Relaxed structures: Zn2SSe

The amount of P in Zn2SSe was varied, by putting it in place of one S atom (site 4 of 4) in cells of 48 and 16 atoms. In each cell the atoms and the lattice relaxed.

P substituting for S (site 4 of 4) in Zn2SSe (P3m1), 8.33% P, spin-polarized, relaxed in PBEsol (VASP):
{"group": "P31m", "cell": {"a": 6.718, "c": 25.543}, "sites": [["P", "1a", 0, 0, 0.5975], ["S", "2b", "1/3", "2/3", 0.5982], ["S", "3c", 0, 0.3331, 0.2175], ["S", "3c", 0, 0.3355, 0.7185], ["S", "3c", 0, 0.6669, 0.9681], ["Se", "1a", 0, 0, 0.0917], ["Se", "1a", 0, 0, 0.3416], ["Se", "1a", 0, 0, 0.8414], ["Se", "2b", "1/3", "2/3", 0.0916], ["Se", "2b", "1/3", "2/3", 0.341], ["Se", "2b", "1/3", "2/3", 0.8423], ["Se", "3c", 0, 0.666, 0.4712], ["Zn", "1a", 0, 0, 0.2459], ["Zn", "1a", 0, 0, 0.509], ["Zn", "1a", 0, 0, 0.7447], ["Zn", "1a", 0, 0, 0.996], ["Zn", "2b", "1/3", "2/3", 0.2454], ["Zn", "2b", "1/3", "2/3", 0.5082], ["Zn", "2b", "1/3", "2/3", 0.7462], ["Zn", "2b", "1/3", "2/3", 0.9959], ["Zn", "3c", 0, 0.3269, 0.6262], ["Zn", "3c", 0, 0.3333, 0.1266], ["Zn", "3c", 0, 0.6656, 0.3764], ["Zn", "3c", 0, 0.6676, 0.877]]}

P substituting for S (site 4 of 4) in Zn2SSe (P3m1), 25% P, relaxed in PBEsol (VASP):
16
Lattice="3.8648 0 0 -1.9324 3.347 0 0 0 25.738" pbc="T T T"
Se 0 2.231 2.353
Zn 1.932 1.116 3.254
S 1.932 1.116 5.575
Zn 0 2.231 6.301
Se 0 2.231 8.74
Zn 0 0 9.657
Se 0 0 12.068
Zn 0 2.231 13.059
P 0 2.231 15.352
Zn 1.932 1.116 16.185
S 1.932 1.116 18.538
Zn 0 2.231 19.244
Se 0 2.231 21.702
Zn 0 0 22.603
S 0 0 24.928
Zn 0 2.231 25.647
